Trigonal Y8InSb3Te4 from first principles

This crystal was built from Y8GaSb3Te4 (R-3m) by replacing Ga by In.

How was it computed?
We optimised the atoms and lattice with plane-wave r2SCAN in VASP, keeping the symmetry. We then ran GAM (VASP) on the result. For comparison we relaxed it with PBEsol (VASP) and the machine-learned potential MACE-MPA-0.

Computing times, on virtual CPUs of a shared Intel Xeon server
Method | k-points | One run
r2SCAN (VASP) | 5×5×5 | not given
r2SCAN (GPAW) | 5×5×5 | 60 min on 8 CPUs
PBEsol (VASP) | 5×5×5 | not given
GAM (VASP) | 5×5×5 | not given
MACE-MPA-0 | n/a | under 1 s on 1 CPU
One run is the wall time to compute the 16-atom cell from scratch, at fixed geometry with those k-points, plus any analysis of its bands, orbitals and charges, which differs between methods.

GAM is a nonseparable gradient functional of the Minnesota family, made for molecules, including those with transition metals. The density of states is a broadened average over interpolated bands, and can be 20% or more from the value at the Fermi level itself.

Where are the atoms?
{"space_group": "R-3m (No. 166, hexagonal axes)", "abc_angstrom": [8.771, 8.771, 21.532], "angles": [90, 90, 120], "sites": [["In", "3a", 0, 0, 0], ["Y", "6c", 0, 0, 0.2543], ["Y", "18h", 0.1638, 0.3277, 0.0787], ["Sb", "9e", 0, 0.5, 0], ["Te", "3b", 0, 0, 0.5], ["Te", "9d", 0, 0.5, 0.5]]}

What does the calculation predict?
Method | Formation energy (eV/atom) | Volume per atom (Å³) | Bulk modulus (GPa) | Density of states within 0.4 eV of E_F (states/eV per atom)
r2SCAN | −1.423 | 29.89 | n/a | 0.31
PBEsol | −1.226 | 28.53 | n/a | 0.36
MACE-MPA-0 | −1.199 | 29.96 | 54 | n/a
GAM | n/a | n/a | n/a | 0.39

It has no band gap in r2SCAN, and the states at the Fermi level are mainly Y d.

What is known of its stability?
At 0 K, MACE-MPA-0 finds no imaginary vibration at the zone centre.